YAgNi (Imma)

This crystal was modelled from YPtNi (Imma) by replacing Pt by Ag.

Method
We optimised the atoms and lattice with plane-wave r2SCAN, keeping the symmetry. For comparison we relaxed it with the hybrid HSE06.

Computing times, on virtual CPUs of a shared AMD EPYC server
Method | k-points | One run
r2SCAN | 10×10×10 | 1.8 min on 1 CPU
r2SCAN+rVV10 | 10×10×10 | 44 s on 1 CPU
HSE06 | 8×8×8 | 45 s on 8 CPUs
One run is the wall time to compute the 6-atom cell from scratch, at fixed geometry with those k-points, plus any analysis of its bands, orbitals and charges, which differs between methods.

The properties listed below are for a state with no moment on Ni. The plasma energy is the unscreened one, from the bands' slopes on the Fermi surface, which was sampled on a fine grid of its own, and not on the k-mesh. It is not the plasmon's energy, which is shifted by transitions between bands. Among metals that have been measured, Drude fits to optical data mostly come within 10% of such values for simple and noble metals. They are up to about 40% lower for transition metals and their compounds, and lower still for strongly correlated ones. The mean over directions is a root mean square. The product ρλ of resistivity and mean free path follows from the Fermi surface alone, which was sampled on a fine grid of its own, and not on the k-mesh. It assumes one mean free path λ for all electrons, and gives neither ρ nor λ by itself. The smaller it is, the less resistivity a thin film's or wire's surfaces add. As a guide to real films it is rough: among metals that have been measured, fits to resistivity against thickness match it for some, and are larger for most, at times tenfold. The mean over directions is a harmonic one. HSE06 tends to make a metal's bands too wide and its moments too large, so a GGA is often nearer to measurement.

Structure
The crystal is orthorhombic (Imma). Its primitive cell in fractional coordinates:
a, b, c = 5.32, 5.32, 5.32 Å; α, β, γ = 119.39°, 117.17°, 93.02°
Ni 0 0.5 0
Ni 0 0 0.5
Y 0.3621 0.6121 0.75
Y 0.6379 0.3879 0.25
Ag 0.5 0 0.5
Ag 0 0 0

Properties
Property | r2SCAN | HSE06
Formation energy (eV/atom) | −0.181 | −0.171
Volume per atom (Å³) | 18.17 | 18.57
Drude plasma energy (mean over directions), in eV | 3.90 | n/a
Resistivity times mean free path, ρλ (mean over directions), in 10⁻¹⁶ Ω m² | 13.9 | n/a

It has no band gap in r2SCAN, and the states at the Fermi level are mainly Y d and Ni d. It has none in HSE06 either. The hybrid HSE12s+SOC in a DFT program has no result, as it relaxes the crystal to another structure.

Stability
At 0 K, PBEsol in a DFT program finds it unstable, with imaginary vibration at the zone centre (down to 29i cm⁻¹).